Crystal record: NbRh2Fe (P4/mmm)

NbRh2Fe was derived from NbRu2Fe (P4/mmm) by replacing Ru by Rh.

VASP relaxed the cell in PBEsol, with PBE PAW potentials (Fe, Nb_sv, Rh_pv), a 500 eV cutoff, Gaussian smearing of 0.1 eV. That geometry also served for the hybrid HSE06 (our DFT code).

Computing times, on virtual CPUs of a shared AMD EPYC server
Method | k-points | One run
PBEsol (VASP) | 13×13×7 | not given
MS1 (VASP) | 13×13×7 | not given
r2SCAN (our DFT code) | 13×13×7 | 34 s on 1 CPU
HSE06 (our DFT code) | 11×11×6 | 61 s on 8 CPUs
PBEsol+DMFT (w2dynamics) | 18×18×12 | not given
One run is the wall time to compute the 4-atom cell from scratch, at fixed geometry with those k-points, plus any analysis of its bands, orbitals and charges, which differs between methods. DMFT's k-points and times are for primitive cells, which can have fewer atoms, and one run covers its bands and all the iterations of its loop.

A machine-learned potential finds that this structure, once disturbed, distorts and gains at least 43 meV per atom. The anisotropy is the energy with the spins across an axis, as a mean over such directions, less that with them along it. Here that axis is the crystal's main axis of symmetry. It is the spin-orbit part alone, with no dipolar or shape energy, for a perfectly ordered crystal at 0 K, from the magnetic force theorem on a finer k-mesh than the one listed (in the first method, 20×20×12). In tests on 17 metals, PBEsol gave the measured sign for 16, but came within a factor of two for only 10. HSE06 tends to make a metal's bands too wide and its moments too large, so a GGA is often nearer to measurement. Bulk NbRh2Fe was computed with parallel spins. At its relaxed geometry under PBEsol, the lower of two antiparallel starts ends about 30 meV per magnetic atom higher, and no other order was tried.

The crystal is tetragonal, P4/mmm (No. 123), with a = 3.217 Å, c = 5.504 Å. Its sites are Fe 1b (0, 0, 1/2); Nb 1a (0, 0, 0); Rh 2h (1/2, 1/2, 0.259).

Formation energy (eV/atom): PBEsol gives −0.198
Spin moment per atom (μB): PBEsol gives 0.78, HSE06 gives 0.91
Volume per atom (Å³): PBEsol gives 14.24
Magnetocrystalline anisotropy (positive for an easy axis), in meV/atom: PBEsol gives 0.006

It has no band gap in PBEsol, and the states at the Fermi level are mainly Fe d and Rh d. It has none in HSE06 either. r2SCAN in our DFT code disagrees on the magnetocrystalline anisotropy (positive for an easy axis), giving 0.074 meV/atom. Dynamical mean-field theory (PBEsol+DMFT in w2dynamics; U = 6.6 eV and J = 0.82 eV on Fe d; U = 3 eV and J = 0.48 eV on Nb d; U = 4.5 eV and J = 0.67 eV on Rh d) describes the paramagnet at 600 K. Such results depend on U and J. The paramagnet is a bad metal, in which d electrons of Fe scatter too strongly to form quasiparticles, so it has no mass enhancement. It has unscreened d moments of up to 2.6 μB.

At 0 K, PBEsol finds it unstable against strain.